Crystal record: CoPtAsI (P3m1)

CoPtAsI was built from PdPtAsI (P3m1; itself made from PdTe by substitution) by replacing Pd by Co.

How was it computed?
Structure relaxed by PBE in the program GPAW. Relaxed separately: the machine-learned potential SevenNet-0 and PBEsol (VASP).

Computing times, on virtual CPUs of a shared server
Method | k-points | One run
PBE (GPAW) | 11×11×6 | 1.9 min on 8 CPUs
PBEsol (VASP) | 11×11×6 | not given
SevenNet-0 | n/a | under 1 s on 1 CPU
One run is the wall time to compute the 4-atom cell from scratch, at fixed geometry with those k-points, plus any analysis of its bands, orbitals and charges, which differs between methods.

A machine-learned potential finds that this structure, once disturbed, distorts and gains at least 95 meV per atom. The density of states is a broadened average over interpolated bands, and can be 20% or more from the value at the Fermi level itself. The formation energy's elemental references include the I2 molecule. The Fermi velocity is from interpolated bands, which at times puts it 10 to 20% too low. The spins were started parallel, and another order may lie lower.

Where are the atoms?
The crystal is trigonal (P3m1). Its primitive cell in extended XYZ format, in Å:
4
Lattice="3.7206 0 0 -1.8603 3.2221 0 0 0 6.5702" pbc="T T T"
As 1.86 1.074 5.096
Co 0 0 6.232
I 0 2.148 1.392
Pt 0 0 3.705

What does the calculation predict?
Property | Method and value
Formation energy (eV/atom) | PBE gives 0.104, SevenNet-0 gives −0.029, PBEsol gives 0.031
Spin moment per atom (μB) | PBE gives 0.08, PBEsol gives 0.00
Volume per atom (Å³) | PBE gives 19.69, SevenNet-0 gives 19.63, PBEsol gives 18.41
Density of states at E_F (states/eV per atom) | PBE gives 0.64, PBEsol gives 0.70
Mean Fermi velocity (10⁵ m/s) | PBE gives 2.5, PBEsol gives 2.6

It has no band gap in PBE.

What is known of its stability?
At 0 K, SevenNet-0 finds it unstable against strain. In PBE it is unstable against its elements.